Trigonal Cd7PbS7Se from first principles

Cd7PbS7Se was modelled from Cd7HgS7Se (R3m; itself made from CdS by substitution) by replacing Hg by Pb.

The geometry is from r2SCAN (VASP, 450 eV cutoff) under symmetry constraints. Single-point runs followed with the hybrid HSE06 (VASP). Values from PBEsol (VASP) follow a separate relaxation.

Computing times, on virtual CPUs of a shared AMD EPYC server
Method | k-points | One run
r2SCAN (VASP) | 7×7×7 | 8.1 min on 16 CPUs
PBEsol (VASP) | 7×7×7 | 2.8 min on 12 CPUs
r2SCAN-L (VASP) | 7×7×7 | 4.8 min on 12 CPUs
HSE06 (VASP) | 4×4×4 | 60 min on 16 CPUs
One run is the wall time to compute the 16-atom cell from scratch, at fixed geometry with those k-points, plus any analysis of its bands, orbitals and charges, which differs between methods. Semilocal runs correct the energies, forces and stresses of HSE06 (VASP) for a coarse k-mesh, and a single run's time leaves them out.

A machine-learned potential finds that this structure, once disturbed, distorts and gains at least 21 meV per atom. Spin-orbit coupling is left out of the properties listed below, though the crystal holds Pb. The formation energy's elemental references include the S8 molecule. The HSE06 k-mesh is coarse, which can put its gap about 0.05 eV off.

Band gap (eV): r2SCAN gives 1.30, HSE06 gives 1.79, PBEsol gives 0.86
Formation energy (eV/atom): r2SCAN gives −0.735, PBEsol gives −0.561
Volume per atom (Å³): r2SCAN gives 26.85, PBEsol gives 26.15

In r2SCAN the gap is indirect; the valence edge is mainly S p and Se p; the conduction edge is mainly Cd s and S s.

At 0 K, the machine-learned potential SevenNet-l3i5 finds a vibration that is very soft or unstable.

data_Cd7PbS7Se
_symmetry_space_group_name_H-M 'R3m'
_symmetry_Int_Tables_number 160
_cell_length_a 4.185
_cell_length_b 4.185
_cell_length_c 84.957
_cell_angle_alpha 90
_cell_angle_beta 90
_cell_angle_gamma 120
loop_
_atom_site_label
_atom_site_fract_x
_atom_site_fract_y
_atom_site_fract_z
S1 0 0 0.0301
S2 0 0 0.4031
S3 0 0 0.7762
S4 0 0 0.5375
S5 0 0 0.911
S6 0 0 0.284
S7 0 0 0.657
Se1 0 0 0.1504
Cd1 0 0 0.9998
Cd2 0 0 0.3728
Cd3 0 0 0.7459
Cd4 0 0 0.1189
Cd5 0 0 0.8808
Cd6 0 0 0.2537
Cd7 0 0 0.6268
Pb1 0 0 0.502

Pb has 1 S at 3.01 and 3 Se at 2.87 Å.